Relaxed structures: Fe14CoNi

Biaxial strain was applied to Fe14CoNi in the (001) plane. Positive strain is tensile. The atoms and the rest of the lattice relaxed, so that the only stress is the imposed one.

Fe14CoNi (I4/mmm), -1% biaxial strain in the (001) plane, spin-polarized, relaxed in PBEsol (VASP):
{"group": "I4/mmm", "cell": {"a": 5.542, "c": 11.339}, "sites": [["Co", "2a", 0, 0, 0], ["Fe", "4c", 0, 0.5, 0], ["Fe", "4d", 0, 0.5, 0.25], ["Fe", "4e", 0, 0, 0.2518], ["Fe", "16m", 0.2482, 0.2482, 0.1253], ["Ni", "2b", 0, 0, 0.5]]}

Fe14CoNi (I4/mmm), +1% biaxial strain in the (001) plane, spin-polarized, relaxed in PBEsol (VASP):
{"group": "I4/mmm", "cell": {"a": 5.654, "c": 11.103}, "sites": [["Co", "2a", 0, 0, 0], ["Fe", "4c", 0, 0.5, 0], ["Fe", "4d", 0, 0.5, 0.25], ["Fe", "4e", 0, 0, 0.2518], ["Fe", "16m", 0.248, 0.248, 0.1252], ["Ni", "2b", 0, 0, 0.5]]}

Fe14CoNi (I4/mmm), +2% biaxial strain in the (001) plane, spin-polarized, relaxed in PBEsol (VASP):
{"group": "I4/mmm", "cell": {"a": 5.71, "c": 10.995}, "sites": [["Co", "2a", 0, 0, 0], ["Fe", "4c", 0, 0.5, 0], ["Fe", "4d", 0, 0.5, 0.25], ["Fe", "4e", 0, 0, 0.2518], ["Fe", "16m", 0.248, 0.248, 0.1252], ["Ni", "2b", 0, 0, 0.5]]}

Fe14CoNi (I4/mmm), +2% biaxial strain in the (001) plane, other dimensions held, spin-polarized, relaxed in PBEsol (VASP):
{"group": "I4/mmm", "cell": {"a": 5.71, "c": 11.216}, "sites": [["Co", "2a", 0, 0, 0], ["Fe", "4c", 0, 0.5, 0], ["Fe", "4d", 0, 0.5, 0.25], ["Fe", "4e", 0, 0, 0.2517], ["Fe", "16m", 0.2479, 0.2479, 0.1251], ["Ni", "2b", 0, 0, 0.5]]}
